Trigonal ZrMoCS from first principles

ZrMoCS was derived from ZrMoCS (P-6m2; itself made from Nb2SC by substitution) by rearranging the Zr and Mo atoms into a pattern of space group P3m1.

Method
Structure relaxed by PBEsol in the program VASP. Relaxed separately: the machine-learned potential PET-MAD-S 1.6.

Computing times, on virtual CPUs of a shared server
Method | k-points | One run
PBEsol (VASP) | 11×11×2 | not given
r2SCAN (Quantum ESPRESSO) | 11×11×2 | 4.7 min on 16 CPUs
PET-MAD-S 1.6 | n/a | under 1 s on 1 CPU
One run is the wall time to compute the 16-atom cell from scratch, at fixed geometry with those k-points, plus any analysis of its bands, orbitals and charges, which differs between methods.

The density of states is a broadened average over interpolated bands, and can be 20% or more from the value at the Fermi level itself. The formation energy's elemental references include diamond-cubic C and the S8 molecule.

Structure
The crystal is trigonal (P3m1). Its primitive cell in POSCAR format:
ZrMoCS
1.0
3.33 0 0
-1.665 2.8838 0
0 0 23.0123
C S Zr Mo
4 4 4 4
Direct
0 0 0.3706
0 0 0.8725
0 0 0.1211
0 0 0.6369
0.3333 0.6667 0.2531
0.3333 0.6667 0.7558
0.6667 0.3333 0.9886
0.6667 0.3333 0.5036
0.3333 0.6667 0.0672
0.3333 0.6667 0.5827
0.3333 0.6667 0.4244
0.6667 0.3333 0.1757
0.3333 0.6667 0.9119
0.6667 0.3333 0.3291
0.6667 0.3333 0.8288
0.6667 0.3333 0.6781

Properties
Property | Method and value
Formation energy (eV/atom) | PBEsol gives −0.869, PET-MAD-S 1.6 gives −0.916
Volume per atom (Å³) | PBEsol gives 13.81, PET-MAD-S 1.6 gives 14.16
Bulk modulus (GPa) | PET-MAD-S 1.6 gives 173
Density of states within 0.4 eV of E_F (states/eV per atom) | PBEsol gives 0.52

It has no band gap in PBEsol, and the states at the Fermi level are mainly Mo d.

Stability
At 0 K, PET-MAD-S 1.6 finds it unstable, with imaginary vibration in a supercell of 64 atoms (down to 62i cm⁻¹). In PBEsol another ordering, of space group P63mc, lies 26 meV/atom lower.